Orthorhombic Lu3HfN4 from first principles

This crystal was derived from Y3HfN4 (Cmmm) by replacing Y by Lu.

Structure relaxed by r2SCAN in the program VASP. Relaxed separately: PBEsol (VASP), the machine-learned potential PET-OMAD-S and MS-PBEl (VASP).

Computing times, on virtual CPUs of a shared Intel Xeon server
Method | k-points | One run
r2SCAN (VASP) | 7×7×11 | not given
r2SCAN (GPAW) | 7×7×11 | 11 min on 8 CPUs
PBEsol (VASP) | 7×7×11 | not given
LAK (VASP) | 7×7×11 | not given
MS-PBEl (VASP) | 7×7×11 | not given
HSE06 (VASP) | 6×6×10 | not given
PET-OMAD-S | n/a | under 1 s on 1 CPU
One run is the wall time to compute the 8-atom cell from scratch, at fixed geometry with those k-points, plus any analysis of its bands, orbitals and charges, which differs between methods. HSE06 (VASP) takes its exact exchange from every second k-point along each axis.

MS-PBEl is a meta-GGA “made simple”, meant for molecules on metals. The density of states is a broadened average over interpolated bands, and can be 20% or more from the value at the Fermi level itself.

The crystal is orthorhombic, Cmmm (No. 65), with a = 6.621 Å, b = 9.342 Å, c = 3.300 Å. Its sites are N 4h (0.262, 0, 1/2), 4i (0, 0.257, 0); Lu 2a (0, 0, 0), 4f (1/4, 1/4, 1/2); Hf 2b (0, 1/2, 0).

Formation energy (eV/atom): r2SCAN gives −2.112, PBEsol gives −2.011, PET-OMAD-S gives −1.765, MS-PBEl gives −1.749
Volume per atom (Å³): r2SCAN gives 12.76, PBEsol gives 12.48, PET-OMAD-S gives 12.28, MS-PBEl gives 12.85
Bulk modulus (GPa): PET-OMAD-S gives 217
Density of states at E_F (states/eV per atom): r2SCAN gives 0.13, PBEsol gives 0.13, MS-PBEl gives 0.13

It has no band gap in r2SCAN, and the states at the Fermi level are mainly Lu d and Hf d. It has none in HSE06 either.

At 0 K, PET-OMAD-S finds no imaginary vibration in a supercell of 16 atoms.